Crystal record: Ti2RhNiCo2Al2 (P-4m2)

Ti2RhNiCo2Al2 was derived from Ti2RhNiCu2Al2 (P-4m2) by replacing Cu by Co.

r2SCAN: meta-GGA DFT (our DFT code), gave the structure
HSE06: hybrid DFT (our DFT code), relaxed for itself
PBEsol: plane-wave DFT (our DFT code), relaxed for itself
PET-OMat-S: machine-learned potential, relaxed for itself

Computing times, on virtual CPUs of a shared AMD EPYC server
Method | k-points | One run
r2SCAN (our DFT code) | 8×8×6 | 63 s on 1 CPU
PBEsol (our DFT code) | 8×8×6 | 36 s on 1 CPU
MS-B86bl (VASP) | 8×8×6 | not given
r2SCAN+rVV10 (our DFT code) | 8×8×6 | 40 s on 1 CPU
HSE06 (our DFT code) | 7×7×5 | 58 s on 4 CPUs
PET-OMat-S | n/a | under 1 s on 1 CPU
One run is the wall time to compute the 8-atom cell from scratch, at fixed geometry with those k-points, plus any analysis of its bands, orbitals and charges, which differs between methods.

r2SCAN: This metal's shear constants change too much with the k-mesh or smearing to give. The properties listed below are for a state with no moment on Co or Ni. HSE06 tends to make a metal's bands too wide and its moments too large, so a GGA is often nearer to measurement. The density of states is a broadened average over interpolated bands, and can be 20% or more from the value at the Fermi level itself.

Property | r2SCAN | HSE06 | PBEsol | PET-OMat-S
Formation energy (eV/atom) | −0.673 | −0.641 | −0.702 | −0.691
Volume per atom (Å³) | 12.68 | 12.56 | 12.54 | 13.00
Bulk modulus (GPa) | 199 | n/a | 199 | 171
Density of states at E_F (states/eV per atom) | 0.78 | 0.47 | 0.80 | n/a
Highest phonon at Γ (cm⁻¹) | n/a | n/a | 368 | 355

It has no band gap in r2SCAN, and the states at the Fermi level are mainly Co d and Ti d. It has none in HSE06 either.

At 0 K, PBEsol finds no imaginary vibration at the zone centre, though HSE06 finds it unstable against strain.

The crystal is tetragonal (P-4m2). Its primitive cell in POSCAR format:
Ti2RhNiCo2Al2
1.0
4.1211 0 0
0 4.1211 0
0 0 5.9714
Al Ti Ni Co Rh
2 2 1 2 1
Direct
0 0.5 0.7572
0.5 0 0.2428
0 0.5 0.2407
0.5 0 0.7593
0 0 0
0.5 0.5 0
0 0 0.5
0.5 0.5 0.5